Relaxed structures: MgMoN2

In MgMoN2, one Mg atom in 8 was replaced by Ca, Ga or Bi. All runs used one cell of 32 atoms, in which the atoms and the lattice relaxed.

Ca substituting for Mg in MgMoN2 (P63/mmc), 1 in 8, relaxed in r2SCAN:
{"group": "P-3m1", "cell": {"a": 5.851, "c": 10.647}, "sites": [["Ca", "1a", 0, 0, 0], ["Mg", "1b", 0, 0, 0.5], ["Mg", "3e", 0, 0.5, 0], ["Mg", "3f", 0, 0.5, 0.5], ["Mo", "2d", "1/3", "2/3", 0.7444], ["Mo", "6i", 0.1672, 0.3344, 0.2524], ["N", "2d", "1/3", "2/3", 0.1291], ["N", "2d", "1/3", "2/3", 0.373], ["N", "6i", 0.166, 0.3321, 0.6255], ["N", "6i", 0.1731, 0.3461, 0.8658]]}

Ca substituting for Mg in MgMoN2 (P63/mmc), 1 in 8, relaxed in PBEsol:
{"group": "P-3m1", "cell": {"a": 5.826, "c": 10.625}, "sites": [["Ca", "1a", 0, 0, 0], ["Mg", "1b", 0, 0, 0.5], ["Mg", "3e", 0, 0.5, 0], ["Mg", "3f", 0, 0.5, 0.5], ["Mo", "2d", "1/3", "2/3", 0.7444], ["Mo", "6i", 0.1671, 0.3341, 0.2521], ["N", "2d", "1/3", "2/3", 0.1298], ["N", "2d", "1/3", "2/3", 0.3723], ["N", "6i", 0.1659, 0.3317, 0.6262], ["N", "6i", 0.1728, 0.3456, 0.8655]]}

Ga substituting for Mg in MgMoN2 (P63/mmc), 1 in 8, relaxed in r2SCAN:
{"group": "P-3m1", "cell": {"a": 5.818, "c": 10.573}, "sites": [["Ga", "1a", 0, 0, 0], ["Mg", "1b", 0, 0, 0.5], ["Mg", "3e", 0, 0.5, 0], ["Mg", "3f", 0, 0.5, 0.5], ["Mo", "2d", "1/3", "2/3", 0.7483], ["Mo", "6i", 0.1666, 0.3333, 0.2508], ["N", "2d", "1/3", "2/3", 0.1277], ["N", "2d", "1/3", "2/3", 0.3726], ["N", "6i", 0.1637, 0.3274, 0.8736], ["N", "6i", 0.1669, 0.3338, 0.6269]]}

Ga substituting for Mg in MgMoN2 (P63/mmc), 1 in 8, relaxed in PBEsol:
{"group": "P-3m1", "cell": {"a": 5.795, "c": 10.564}, "sites": [["Ga", "1a", 0, 0, 0], ["Mg", "1b", 0, 0, 0.5], ["Mg", "3e", 0, 0.5, 0], ["Mg", "3f", 0, 0.5, 0.5], ["Mo", "2d", "1/3", "2/3", 0.7481], ["Mo", "6i", 0.1666, 0.3333, 0.251], ["N", "2d", "1/3", "2/3", 0.1284], ["N", "2d", "1/3", "2/3", 0.3721], ["N", "6i", 0.1641, 0.3282, 0.8722], ["N", "6i", 0.1669, 0.3338, 0.6275]]}

Bi substituting for Mg in MgMoN2 (P63/mmc), 1 in 8, relaxed in r2SCAN:
{"group": "P-3m1", "cell": {"a": 5.911, "c": 10.692}, "sites": [["Bi", "1a", 0, 0, 0], ["Mg", "1b", 0, 0, 0.5], ["Mg", "3e", 0, 0.5, 0], ["Mg", "3f", 0, 0.5, 0.5], ["Mo", "2d", "1/3", "2/3", 0.7407], ["Mo", "6i", 0.1681, 0.3363, 0.2548], ["N", "2d", "1/3", "2/3", 0.1303], ["N", "2d", "1/3", "2/3", 0.3734], ["N", "6i", 0.1661, 0.3321, 0.6247], ["N", "6i", 0.175, 0.3499, 0.8632]]}

Bi substituting for Mg in MgMoN2 (P63/mmc), 1 in 8, relaxed in PBEsol:
{"group": "P-3m1", "cell": {"a": 5.844, "c": 10.835}, "sites": [["Bi", "1a", 0, 0, 0], ["Mg", "1b", 0, 0, 0.5], ["Mg", "3e", 0, 0.5, 0], ["Mg", "3f", 0, 0.5, 0.5], ["Mo", "2d", "1/3", "2/3", 0.7399], ["Mo", "6i", 0.1681, 0.3363, 0.2569], ["N", "2d", "1/3", "2/3", 0.1327], ["N", "2d", "1/3", "2/3", 0.3748], ["N", "6i", 0.1661, 0.3321, 0.6241], ["N", "6i", 0.1739, 0.3478, 0.8602]]}
